Computed properties of RuWNiAl (F-43m)

RuWNiAl was modelled from RuCoNiAl (F-43m; itself made from Co2NiAl by substitution) by replacing Co by W.

How was it computed?
The geometry is from PBEsol (VASP, 450 eV cutoff) under symmetry constraints. Values from the machine-learned potential PET-OMat-S follow a separate relaxation.

Computing times, on virtual CPUs of a shared server
Method | k-points | One run
PBEsol (VASP) | 11×11×11 | not given
r2SCAN (GPAW) | 11×11×11 | 4.2 min on 2 CPUs
PET-OMat-S | n/a | under 1 s on 1 CPU
One run is the wall time to compute the 4-atom cell from scratch, at fixed geometry with those k-points, plus any analysis of its bands, orbitals and charges, which differs between methods.

A machine-learned potential finds that this structure, once disturbed, distorts and gains at least 223 meV per atom. The properties listed below are for a state with no moment on Ni. The plasma energy is the unscreened one, from the bands' slopes on the Fermi surface, which was sampled on a fine grid of its own, and not on the k-mesh. It is not the plasmon's energy, which is shifted by transitions between bands. Among metals that have been measured, Drude fits to optical data mostly come within 10% of such values for simple and noble metals. They are up to about 40% lower for transition metals and their compounds, and lower still for strongly correlated ones. Spin-orbit coupling can matter with W: in tests on metals with 5d elements, it lowered the plasma energy by 5% typically and 17% at most. The product ρλ of resistivity and mean free path follows from the Fermi surface alone, which was sampled on a fine grid of its own, and not on the k-mesh. It assumes one mean free path λ for all electrons, and gives neither ρ nor λ by itself. The smaller it is, the less resistivity a thin film's or wire's surfaces add. As a guide to real films it is rough: among metals that have been measured, fits to resistivity against thickness match it for some, and are larger for most, at times tenfold. Spin-orbit coupling can matter with W: in tests on W and Pt, it raised ρλ by 10 to 25%.

Where are the atoms?
The crystal is cubic, F-43m (No. 216), with a = 5.958 Å. Its sites are Al 4a (0, 0, 0); W 4c (1/4, 1/4, 1/4); Ni 4b (0, 0, 1/2); Ru 4d (1/4, 1/4, 3/4).

What does the calculation predict?
Method | Formation energy (eV/atom) | Volume per atom (Å³) | Drude plasma energy (mean over directions), in eV | Resistivity times mean free path, ρλ (mean over directions), in 10⁻¹⁶ Ω m²
PBEsol | 0.047 | 13.22 | 4.06 | 10.5
PET-OMat-S | 0.037 | 13.60 | n/a | n/a

It has no band gap in PBEsol, and the states at the Fermi level are mainly Ru d, W d and Ni d.

What is known of its stability?
At 0 K, PBEsol finds it unstable against strain. In PBEsol it is unstable against its elements.